ZnMg3SeTeS2 (Pmm2)

This crystal was built from PbCd3SeTe3 (Pmm2; itself made from Cd4SeTe3 by substitution) by replacing Cd by Mg, then replacing Pb by Zn, then replacing 66.7% of the Te by S in an ordered pattern.

The geometry is from r2SCAN (our DFT code, 500 eV cutoff) under symmetry constraints. Single-point runs followed with the hybrid HSE06 (VASP). Values from PBEsol (our DFT code) follow a separate relaxation.

Computing times, on virtual CPUs of a shared AMD EPYC server
Method | k-points | One run
r2SCAN (our DFT code) | 6×3×4 | 62 s on 1 CPU
PBEsol (our DFT code) | 6×3×4 | 30 s on 1 CPU
r2SCAN+D4 (our DFT code) | 6×3×4 | 34 s on 1 CPU
HSE06 (VASP) | 3×2×2 | not given
HISS (our DFT code) | 3×2×2 | 56 s on 1 CPU
One run is the wall time to compute the 8-atom cell from scratch, at fixed geometry with those k-points, plus any analysis of its bands, orbitals and charges, which differs between methods.

Spin-orbit coupling is left out of the properties listed below, though the crystal holds Te. The formation energy's elemental references include the S8 molecule.

data_ZnMg3SeTeS2
_symmetry_space_group_name_H-M 'Pmm2'
_symmetry_Int_Tables_number 25
_cell_length_a 4.155
_cell_length_b 8.36
_cell_length_c 5.776
_cell_angle_alpha 90
_cell_angle_beta 90
_cell_angle_gamma 90
loop_
_atom_site_label
_atom_site_fract_x
_atom_site_fract_y
_atom_site_fract_z
Se1 0.5 0 0.7698
Mg1 0.5 0.2282 0.4756
Mg2 0 0.5 0.0469
S1 0 0.2324 0.2433
Te1 0.5 0.5 0.7403
Zn1 0 0 0.0053

At 0 K, r2SCAN finds no imaginary vibration at the zone centre. Its r2SCAN energy of mixing from ZnMg3SeTe3 and ZnMg3SeS3 in the Pmm2 structure is +40 meV/atom.

Property | Method and value
Band gap (eV) | r2SCAN gives 2.07, HSE06 gives 2.42, PBEsol gives 1.43
Formation energy (eV/atom) | r2SCAN gives −1.253, PBEsol gives −1.034
Volume per atom (Å³) | r2SCAN gives 25.08, PBEsol gives 24.79
Mean static permittivity | r2SCAN gives 7.6, PBEsol gives 8.2
Bulk modulus (GPa) | PBEsol gives 52
Harmonic-mean electron mass (m_e) | r2SCAN gives 0.247, PBEsol gives 0.206

In r2SCAN the gap is nearly direct; the valence edge is mainly Te p.